Relaxed structures: Hf3NbO8

A uniaxial stress strained Hf3NbO8 along [001]. Positive strain is tensile. Indices refer to the conventional cell of the ordered crystal (Cmmm). On the cubic axes of the simpler crystal in which Nb and Hf aren't told apart, [001] is of the type <110>. The atoms and the rest of the lattice relaxed, so that the only stress is the imposed one.

Hf3NbO8 (Cmmm), -2% uniaxial strain along [001], relaxed in r2SCAN:
{"group": "Cmmm", "cell": {"a": 7.229, "b": 10.097, "c": 3.492}, "sites": [["Hf", "2c", 0, 0.5, 0.5], ["Hf", "4e", 0.25, 0.25, 0], ["Nb", "2d", 0, 0, 0.5], ["O", "4i", 0, 0.1247, 0], ["O", "4i", 0, 0.3731, 0], ["O", "8q", 0.2484, 0.1233, 0.5]]}

Hf3NbO8 (Cmmm), -2% uniaxial strain along [001], relaxed in PBEsol:
{"group": "Cmmm", "cell": {"a": 7.2, "b": 10.06, "c": 3.482}, "sites": [["Hf", "2c", 0, 0.5, 0.5], ["Hf", "4e", 0.25, 0.25, 0], ["Nb", "2d", 0, 0, 0.5], ["O", "4i", 0, 0.1245, 0], ["O", "4i", 0, 0.3729, 0], ["O", "8q", 0.2478, 0.123, 0.5]]}

Hf3NbO8 (Cmmm), -1% uniaxial strain along [001], relaxed in r2SCAN:
{"group": "Cmmm", "cell": {"a": 7.184, "b": 10.079, "c": 3.527}, "sites": [["Hf", "2c", 0, 0.5, 0.5], ["Hf", "4e", 0.25, 0.25, 0], ["Nb", "2d", 0, 0, 0.5], ["O", "4i", 0, 0.1236, 0], ["O", "4i", 0, 0.3736, 0], ["O", "8q", 0.2485, 0.1239, 0.5]]}

Hf3NbO8 (Cmmm), -1% uniaxial strain along [001], relaxed in PBEsol:
{"group": "Cmmm", "cell": {"a": 7.156, "b": 10.041, "c": 3.517}, "sites": [["Hf", "2c", 0, 0.5, 0.5], ["Hf", "4e", 0.25, 0.25, 0], ["Nb", "2d", 0, 0, 0.5], ["O", "4i", 0, 0.1231, 0], ["O", "4i", 0, 0.3735, 0], ["O", "8q", 0.2479, 0.1237, 0.5]]}

Hf3NbO8 (Cmmm), +1% uniaxial strain along [001], relaxed in r2SCAN:
{"group": "Cmmm", "cell": {"a": 7.095, "b": 10.053, "c": 3.598}, "sites": [["Hf", "2c", 0, 0.5, 0.5], ["Hf", "4e", 0.25, 0.25, 0], ["Nb", "2d", 0, 0, 0.5], ["O", "4i", 0, 0.1217, 0], ["O", "4i", 0, 0.3748, 0], ["O", "8q", 0.2486, 0.1251, 0.5]]}

Hf3NbO8 (Cmmm), +1% uniaxial strain along [001], relaxed in PBEsol:
{"group": "Cmmm", "cell": {"a": 7.066, "b": 10.015, "c": 3.588}, "sites": [["Hf", "2c", 0, 0.5, 0.5], ["Hf", "4e", 0.25, 0.25, 0], ["Nb", "2d", 0, 0, 0.5], ["O", "4i", 0, 0.1211, 0], ["O", "4i", 0, 0.3748, 0], ["O", "8q", 0.248, 0.1251, 0.5]]}

Hf3NbO8 (Cmmm), +2% uniaxial strain along [001], relaxed in r2SCAN:
{"group": "Cmmm", "cell": {"a": 7.052, "b": 10.045, "c": 3.634}, "sites": [["Hf", "2c", 0, 0.5, 0.5], ["Hf", "4e", 0.25, 0.25, 0], ["Nb", "2d", 0, 0, 0.5], ["O", "4i", 0, 0.1211, 0], ["O", "4i", 0, 0.3754, 0], ["O", "8q", 0.2486, 0.1257, 0.5]]}

Hf3NbO8 (Cmmm), +2% uniaxial strain along [001], relaxed in PBEsol:
{"group": "Cmmm", "cell": {"a": 7.022, "b": 10.008, "c": 3.624}, "sites": [["Hf", "2c", 0, 0.5, 0.5], ["Hf", "4e", 0.25, 0.25, 0], ["Nb", "2d", 0, 0, 0.5], ["O", "4i", 0, 0.1205, 0], ["O", "4i", 0, 0.3755, 0], ["O", "8q", 0.248, 0.1257, 0.5]]}

Hf3NbO8 (Cmmm), +2% uniaxial strain along [001], other dimensions held, relaxed in r2SCAN:
{"group": "Cmmm", "cell": {"a": 7.14, "b": 10.064, "c": 3.634}, "sites": [["Hf", "2c", 0, 0.5, 0.5], ["Hf", "4e", 0.25, 0.25, 0], ["Nb", "2d", 0, 0, 0.5], ["O", "4i", 0, 0.1215, 0], ["O", "4i", 0, 0.3748, 0], ["O", "8q", 0.2487, 0.1251, 0.5]]}

Hf3NbO8 (Cmmm), +2% uniaxial strain along [001], other dimensions held, relaxed in PBEsol:
{"group": "Cmmm", "cell": {"a": 7.111, "b": 10.026, "c": 3.624}, "sites": [["Hf", "2c", 0, 0.5, 0.5], ["Hf", "4e", 0.25, 0.25, 0], ["Nb", "2d", 0, 0, 0.5], ["O", "4i", 0, 0.1209, 0], ["O", "4i", 0, 0.3749, 0], ["O", "8q", 0.2481, 0.1251, 0.5]]}
